Relaxed structures: GeSi3C6

Hydrostatic pressure was applied to GeSi3C6. The atoms and the lattice relaxed at each pressure.

GeSi3C6 (R3m), at 2 GPa, relaxed in rev-vdW-DF2 (VASP):
{"group": "R3m", "cell": {"a": 2.804, "c": 44.074}, "sites": [["C", "3a", 0, 0, 0.2367], ["C", "3a", 0, 0, 0.4242], ["C", "3a", 0, 0, 0.4583], ["C", "3a", 0, 0, 0.5808], ["C", "3a", 0, 0, 0.804], ["C", "3a", 0, 0, 0.8379], ["Ge", "3a", 0, 0, 0.1915], ["Si", "3a", 0, 0, 0.0183], ["Si", "3a", 0, 0, 0.0723], ["Si", "3a", 0, 0, 0.626]]}

GeSi3C6 (R3m), at 4 GPa, relaxed in rev-vdW-DF2 (VASP):
{"group": "R3m", "cell": {"a": 2.796, "c": 43.501}, "sites": [["C", "3a", 0, 0, 0.2376], ["C", "3a", 0, 0, 0.4234], ["C", "3a", 0, 0, 0.4579], ["C", "3a", 0, 0, 0.5818], ["C", "3a", 0, 0, 0.8038], ["C", "3a", 0, 0, 0.838], ["Ge", "3a", 0, 0, 0.1919], ["Si", "3a", 0, 0, 0.0169], ["Si", "3a", 0, 0, 0.0714], ["Si", "3a", 0, 0, 0.6274]]}

GeSi3C6 (R3m), at 8 GPa, relaxed in rev-vdW-DF2 (VASP):
{"group": "R3m", "cell": {"a": 2.781, "c": 42.619}, "sites": [["C", "3a", 0, 0, 0.239], ["C", "3a", 0, 0, 0.4222], ["C", "3a", 0, 0, 0.4574], ["C", "3a", 0, 0, 0.5832], ["C", "3a", 0, 0, 0.8033], ["C", "3a", 0, 0, 0.8382], ["Ge", "3a", 0, 0, 0.1925], ["Si", "3a", 0, 0, 0.0148], ["Si", "3a", 0, 0, 0.0699], ["Si", "3a", 0, 0, 0.6295]]}
